Crystal record: Li3BiTe3 (R3c)

This crystal was built from Li3BiSe3 (R3c; itself made from Li3BiS3 by substitution) by replacing Se by Te.

We optimised the atoms and lattice with plane-wave PBEsol in our DFT code, keeping the symmetry. We then ran the hybrid PBE0 (VASP) on the result. For comparison we relaxed it with the machine-learned potential PET-MAD-S 1.6+D3(BJ) and LAK (VASP).

Computing times, on virtual CPUs of a shared Intel Xeon (Granite Rapids) server
Method | k-points | One run
PBEsol (our DFT code) | 4×4×4 | 2.4 min on 1 CPU
LAK (VASP) | 4×4×4 | not given
PBE0 (VASP) | 2×2×2 | not given
PET-MAD-S 1.6+D3(BJ) | n/a | under 1 s on 1 CPU
One run is the wall time to compute the 14-atom cell from scratch, at fixed geometry with those k-points, plus any analysis of its bands, orbitals and charges, which differs between methods.

Spin-orbit coupling is left out of the properties listed below, though the crystal holds Bi and Te.

data_Li3BiTe3
_symmetry_space_group_name_H-M 'R3c'
_symmetry_Int_Tables_number 161
_cell_length_a 12.204
_cell_length_b 12.204
_cell_length_c 8.891
_cell_angle_alpha 90
_cell_angle_beta 90
_cell_angle_gamma 120
loop_
_atom_site_label
_atom_site_fract_x
_atom_site_fract_y
_atom_site_fract_z
Li1 0.0186 0.3906 0.0921
Te1 0.114 0.2338 0.1704
Bi1 0 0 0.4963

Li has 4 Te at 2.73 to 2.81 Å; Bi has 3 Te at 2.92 Å.

Band gap (eV): PBEsol gives 1.40, PBE0 gives 2.84, LAK gives 1.68
Formation energy (eV/atom): PBEsol gives −0.649, PET-MAD-S 1.6+D3(BJ) gives −0.812, LAK gives −0.731
Volume per atom (Å³): PBEsol gives 27.30, PET-MAD-S 1.6+D3(BJ) gives 27.74, LAK gives 30.93
Mean static permittivity: PBEsol gives 14.4
Bulk modulus (GPa): PBEsol gives 19, PET-MAD-S 1.6+D3(BJ) gives 20
Harmonic-mean electron mass (m_e): PBEsol gives 0.375, LAK gives 0.417

In PBEsol the gap is indirect; the valence edge is mainly Te p; the conduction edge is mainly Bi p and Te p.

At 0 K, PBEsol finds no imaginary vibration at the zone centre.